KNaMn2Fe2As4 (Cmm2)

This crystal was modelled from KMnFeAs2 (Cmme; itself made from KFe2As2 by substitution) by replacing 50% of the K by Na in an ordered pattern.

Method
Structure relaxed by PBEsol in the program GPAW. Also run on that structure: r2SCAN (VASP). Relaxed separately: the machine-learned potential SevenNet-0.

Computing times, on virtual CPUs of a shared server
Method | k-points | One run
PBEsol (GPAW) | 7×7×6 | 3.8 min on 8 CPUs
r2SCAN (VASP) | 7×7×6 | not given
SevenNet-0 | n/a | under 1 s on 1 CPU
One run is the wall time to compute the 10-atom cell from scratch, at fixed geometry with those k-points, plus any analysis of its bands, orbitals and charges, which differs between methods.

The formation energy's elemental references include antiferromagnetic fcc Mn. Bulk KNaMn2Fe2As4 was computed with parallel spins. At its relaxed geometry under PBEsol, one antiparallel start ends about 65 meV per magnetic atom higher, and no other order was tried.

Structure
{"space_group": "Cmm2 (No. 35)", "abc_angstrom": [5.165, 13.703, 5.171], "angles": [90, 90, 90], "sites": [["Na", "2b", 0, 0.5, 0.7536], ["K", "2a", 0, 0, 0.2501], ["Mn", "4c", 0.25, 0.25, 0.4999], ["Fe", "4c", 0.25, 0.25, 0.9992], ["As", "4e", 0, 0.1408, 0.7515], ["As", "4e", 0, 0.3587, 0.2475]]}

Properties
Property | PBEsol | SevenNet-0 | r2SCAN
Formation energy (eV/atom) | −0.256 | −0.295 | n/a
Spin moment per atom (μB) | 0.56 | n/a | 0.79
Volume per atom (Å³) | 18.30 | 19.56 | n/a
Bulk modulus (GPa) | n/a | 43 | n/a

It has no band gap in PBEsol, and the states at the Fermi level are mainly Mn d and Fe d.

Stability
At 0 K, SevenNet-0 finds it unstable, with imaginary vibration in a supercell of 80 atoms (down to 33i cm⁻¹). Its PBEsol energy of mixing from KMnFeAs2 and NaMnFeAs2 in the Cmme structure is +9 meV/atom.